Crystal record: Nb2CoSi3 (Cmmm)

This crystal was derived from Ti2CoAl3 (Cmmm; itself made from TiAl2 by substitution) by replacing Ti by Nb, then replacing Al by Si.

Structure relaxed by r2SCAN in the program VASP. Relaxed separately: PBEsol (VASP) and the machine-learned potential PET-OMat-S.

Computing times, on virtual CPUs of a shared Intel Xeon server
Method | k-points | One run
r2SCAN (VASP) | 10×10×9 | not given
r2SCAN (GPAW) | 10×10×9 | 4.9 min on 8 CPUs
PBEsol (VASP) | 10×10×9 | not given
PET-OMat-S | n/a | under 1 s on 1 CPU
PBEsol+DMFT (w2dynamics) | 10×10×10 | not given
One run is the wall time to compute the 6-atom cell from scratch, at fixed geometry with those k-points, plus any analysis of its bands, orbitals and charges, which differs between methods. DMFT's k-points and times are for primitive cells, which can have fewer atoms, and one run covers its bands and all the iterations of its loop.

A machine-learned potential finds that this structure, once disturbed, distorts and gains at least 68 meV per atom. The properties listed below are for a state with no moment on Co. The density of states is a broadened average over interpolated bands, and can be 20% or more from the value at the Fermi level itself.

The crystal is orthorhombic (Cmmm). Its primitive cell in extended XYZ format, in Å:
6
Lattice="1.8188 -6.3891 0 1.8188 6.3891 0 0 0 3.607" pbc="T T T"
Si 0 0 1.803
Si 1.819 -2.145 1.803
Si 1.819 2.145 1.803
Nb 1.819 -4.452 0
Nb 1.819 4.452 0
Co 1.819 0 0

At 0 K, PET-OMat-S finds it unstable, with imaginary vibration at the zone centre (down to 54i cm⁻¹).

Property | r2SCAN | PBEsol | PET-OMat-S
Formation energy (eV/atom) | −0.267 | −0.410 | −0.305
Volume per atom (Å³) | 13.97 | 13.81 | 14.39
Bulk modulus (GPa) | n/a | n/a | 157
Density of states at E_F (states/eV per atom) | 0.55 | 0.59 | n/a

It has no band gap in r2SCAN, and the states at the Fermi level are mainly Co d and Nb d. Dynamical mean-field theory (PBEsol+DMFT in w2dynamics; U = 7.3 eV and J = 0.88 eV on Co d; U = 3 eV and J = 0.48 eV on Nb d) describes the paramagnet at 600 K. Such results depend on U and J. The paramagnet is a Fermi liquid. It has a mass enhancement of 1.3 and no large unscreened d moment.